Relaxed structures: CoNiC2

In CoNiC2, every Ni atom was replaced by Mn or Fe. Each began in the structure of CoNiC2, and the atoms and the lattice relaxed within its symmetry.

CoNiC2 (Pm), unstable to distortion according to a learned potential, relaxed in r2SCAN (VASP):
{"group": "Pm", "cell": {"a": 3.656, "b": 2.526, "c": 3.746, "beta": 113.91}, "sites": [["C", "1a", 0.4243, 0, 0.8953], ["C", "1b", 0.5971, 0.5, 0.1102], ["Co", "1a", 0.1713, 0, 0.3306], ["Ni", "1b", 0.8073, 0.5, 0.6639]]}

CoNiC2 (Pm), unstable to distortion according to a learned potential, relaxed in MS-B86bl (VASP):
{"group": "Pm", "cell": {"a": 3.675, "b": 2.515, "c": 3.783, "beta": 114.99}, "sites": [["C", "1a", 0.4217, 0, 0.8942], ["C", "1b", 0.5971, 0.5, 0.1097], ["Co", "1a", 0.1713, 0, 0.3317], ["Ni", "1b", 0.8099, 0.5, 0.6644]]}

MnCoC2 (Pm), spin-polarized, unstable to distortion according to a learned potential, relaxed in PBEsol (VASP):
{"group": "Pm", "cell": {"a": 3.588, "b": 2.53, "c": 3.66, "beta": 109.66}, "sites": [["C", "1a", 0.4134, 0, 0.8784], ["C", "1b", 0.5572, 0.5, 0.1124], ["Co", "1a", 0.206, 0, 0.3299], ["Mn", "1b", 0.8234, 0.5, 0.6793]]}

MnCoC2 (Pm), spin-polarized, unstable to distortion according to a learned potential, relaxed in optPBE-vdW (VASP):
{"group": "Pm", "cell": {"a": 3.71, "b": 2.548, "c": 3.751, "beta": 109.86}, "sites": [["C", "1a", 0.8909, 0, 0.4509], ["C", "1b", 0.1161, 0.5, 0.5818], ["Co", "1b", 0.6644, 0.5, 0.7916], ["Mn", "1a", 0.3286, 0, 0.1757]]}

MnCoC2 (Pm), spin-polarized, unstable to distortion according to a learned potential, relaxed in MS-B86bl (VASP):
{"group": "Pm", "cell": {"a": 3.69, "b": 2.541, "c": 3.76, "beta": 109.66}, "sites": [["C", "1a", 0.8888, 0, 0.4601], ["C", "1b", 0.1178, 0.5, 0.5768], ["Co", "1b", 0.6638, 0.5, 0.7905], ["Mn", "1a", 0.3296, 0, 0.1725]]}
